Relaxed structures: TaW2Mo2C5

One point defect at a time was put into TaW2Mo2C5: W vacancy (site 1 of 2); H interstitial. The perfect cell has 40 atoms. Its lattice was held, and the atoms relaxed.

TaW2Mo2C5 (P3m1), relaxed in r2SCAN:
{"group": "P3m1", "cell": {"a": 2.934, "c": 14.198}, "sites": [["C", "1c", "2/3", "1/3", 0.0947], ["C", "1c", "2/3", "1/3", 0.3061], ["C", "1c", "2/3", "1/3", 0.502], ["C", "1c", "2/3", "1/3", 0.6997], ["C", "1c", "2/3", "1/3", 0.8977], ["Mo", "1a", 0, 0, 0.4018], ["Mo", "1a", 0, 0, 0.6], ["Ta", "1a", 0, 0, 0.2005], ["W", "1a", 0, 0, 0.7989], ["W", "1a", 0, 0, 0.9985]]}

A neutral W vacancy (site 1 of 2) in TaW2Mo2C5 (P3m1), 40-atom cell, relaxed in r2SCAN:
{"group": "P3m1", "cell": {"a": 5.867, "c": 14.198}, "sites": [["C", "1b", "1/3", "2/3", 0.0904], ["C", "1b", "1/3", "2/3", 0.3079], ["C", "1b", "1/3", "2/3", 0.5019], ["C", "1b", "1/3", "2/3", 0.6978], ["C", "1b", "1/3", "2/3", 0.9021], ["C", "3d", 0.3313, 0.1657, 0.304], ["C", "3d", 0.3314, 0.1657, 0.5023], ["C", "3d", 0.3331, 0.1666, 0.7015], ["C", "3d", 0.3501, 0.1751, 0.8947], ["C", "3d", 0.3579, 0.179, 0.0968], ["Mo", "1a", 0, 0, 0.4], ["Mo", "1a", 0, 0, 0.6014], ["Mo", "3d", 0.0002, 0.5001, 0.6006], ["Mo", "3d", 0.5001, 0.0003, 0.4015], ["Ta", "1a", 0, 0, 0.192], ["Ta", "3d", 0.0039, 0.502, 0.1998], ["W", "1a", 0, 0, 0.806], ["W", "3d", 0.0007, 0.5003, 0.8001], ["W", "3d", 0.5081, 0.0162, 0.9993]]}

A neutral W vacancy (site 1 of 2) in TaW2Mo2C5 (P3m1), 40-atom cell, relaxed in PBEsol:
{"group": "P3m1", "cell": {"a": 5.833, "c": 14.15}, "sites": [["C", "1b", "1/3", "2/3", 0.0911], ["C", "1b", "1/3", "2/3", 0.3079], ["C", "1b", "1/3", "2/3", 0.5017], ["C", "1b", "1/3", "2/3", 0.6976], ["C", "1b", "1/3", "2/3", 0.9016], ["C", "3d", 0.3311, 0.1655, 0.3042], ["C", "3d", 0.3314, 0.1657, 0.5021], ["C", "3d", 0.3329, 0.1665, 0.7011], ["C", "3d", 0.3496, 0.1748, 0.895], ["C", "3d", 0.3578, 0.1789, 0.0971], ["Mo", "1a", 0, 0, 0.4002], ["Mo", "1a", 0, 0, 0.6013], ["Mo", "3d", 0.0001, 0.5001, 0.6005], ["Mo", "3d", 0.5001, 0.0002, 0.4017], ["Ta", "1a", 0, 0, 0.1925], ["Ta", "3d", 0.0033, 0.5016, 0.2], ["W", "1a", 0, 0, 0.8055], ["W", "3d", 0.0006, 0.5003, 0.7999], ["W", "3d", 0.507, 0.014, 0.9992]]}

A neutral H interstitial in TaW2Mo2C5 (P3m1), 40-atom cell, relaxed in r2SCAN:
{"group": "P3m1", "cell": {"a": 5.867, "c": 14.198}, "sites": [["C", "1c", "2/3", "1/3", 0.0933], ["C", "1c", "2/3", "1/3", 0.3053], ["C", "1c", "2/3", "1/3", 0.5012], ["C", "1c", "2/3", "1/3", 0.6985], ["C", "1c", "2/3", "1/3", 0.8962], ["C", "3d", 0.1662, 0.3325, 0.8962], ["C", "3d", 0.1662, 0.3325, 0.5013], ["C", "3d", 0.1668, 0.3337, 0.6985], ["C", "3d", 0.1679, 0.3358, 0.3059], ["C", "3d", 0.1681, 0.3362, 0.0924], ["H", "1a", 0, 0, 0.1949], ["Mo", "1b", "1/3", "2/3", 0.401], ["Mo", "1b", "1/3", "2/3", 0.599], ["Mo", "3d", 0.3328, 0.1664, 0.401], ["Mo", "3d", 0.3335, 0.1667, 0.5989], ["Ta", "1b", "1/3", "2/3", 0.1992], ["Ta", "3d", 0.3413, 0.1707, 0.1994], ["W", "1b", "1/3", "2/3", 0.7975], ["W", "1b", "1/3", "2/3", 0.9969], ["W", "3d", 0.3329, 0.1664, 0.997], ["W", "3d", 0.3334, 0.1667, 0.7976]]}

A neutral H interstitial in TaW2Mo2C5 (P3m1), 40-atom cell, relaxed in PBEsol:
{"group": "P3m1", "cell": {"a": 5.833, "c": 14.15}, "sites": [["C", "1c", "2/3", "1/3", 0.0943], ["C", "1c", "2/3", "1/3", 0.3066], ["C", "1c", "2/3", "1/3", 0.5016], ["C", "1c", "2/3", "1/3", 0.6987], ["C", "1c", "2/3", "1/3", 0.8967], ["C", "3d", 0.1663, 0.3326, 0.8968], ["C", "3d", 0.1664, 0.3328, 0.5016], ["C", "3d", 0.1668, 0.3337, 0.6986], ["C", "3d", 0.1673, 0.3345, 0.3062], ["C", "3d", 0.1681, 0.3361, 0.0932], ["H", "1a", 0, 0, 0.1726], ["Mo", "1b", "1/3", "2/3", 0.4015], ["Mo", "1b", "1/3", "2/3", 0.5994], ["Mo", "3d", 0.3328, 0.1664, 0.4019], ["Mo", "3d", 0.3334, 0.1667, 0.5994], ["Ta", "1b", "1/3", "2/3", 0.1998], ["Ta", "3d", 0.34, 0.17, 0.2006], ["W", "1b", "1/3", "2/3", 0.7979], ["W", "1b", "1/3", "2/3", 0.9972], ["W", "3d", 0.3334, 0.1667, 0.798], ["W", "3d", 0.3334, 0.1667, 0.9976]]}
